V4AlB5 (Amm2)

V4AlB5 was built from V2B3 (Cmcm) by replacing 16.7% of the B by Al in an ordered pattern.

Method
Structure relaxed by r2SCAN in the program VASP. Relaxed separately: the machine-learned potential PET-MAD-S 1.6.

Computing times, on virtual CPUs of a shared AMD EPYC server
Method | k-points | One run
r2SCAN (VASP) | 10×10×10 | not given
r2SCAN (GPAW) | 10×10×10 | 12 min on 8 CPUs
SCAN (VASP) | 10×10×10 | not given
TM (VASP) | 10×10×10 | not given
PET-MAD-S 1.6 | n/a | under 1 s on 1 CPU
One run is the wall time to compute the 10-atom cell from scratch, at fixed geometry with those k-points, plus any analysis of its bands, orbitals and charges, which differs between methods.

The density of states is a broadened average over interpolated bands, and can be 20% or more from the value at the Fermi level itself.

Structure
The crystal is orthorhombic (Amm2). Its primitive cell in JSON:
{"lattice_angstrom": [[0.0, 0.0, -2.9545], [-3.0171, 0.0, 0.0], [-1.5086, 10.6547, 0.0]], "species": ["Al", "B", "B", "B", "B", "B", "V", "V", "V", "V"], "fractional": [[0.75, 0.6181, 0.7638], [0.25, 0.3813, 0.2373], [0.75, 0.5057, 0.9887], [0.25, 0.4629, 0.0743], [0.75, 0.3361, 0.3279], [0.25, 0.7038, 0.5924], [0.75, 0.9221, 0.1559], [0.25, 0.0375, 0.925], [0.75, 0.2264, 0.5473], [0.25, 0.8063, 0.3873]]}

Properties
Method | Formation energy (eV/atom) | Volume per atom (Å³) | Bulk modulus (GPa) | Density of states within 0.4 eV of E_F (states/eV per atom)
r2SCAN | −0.642 | 9.50 | n/a | 0.43
PET-MAD-S 1.6 | −0.671 | 9.48 | 194 | n/a

It has no band gap in r2SCAN, and the states at the Fermi level are mainly V d.

Stability
At 0 K, PET-MAD-S 1.6 finds no imaginary vibration in a supercell of 40 atoms.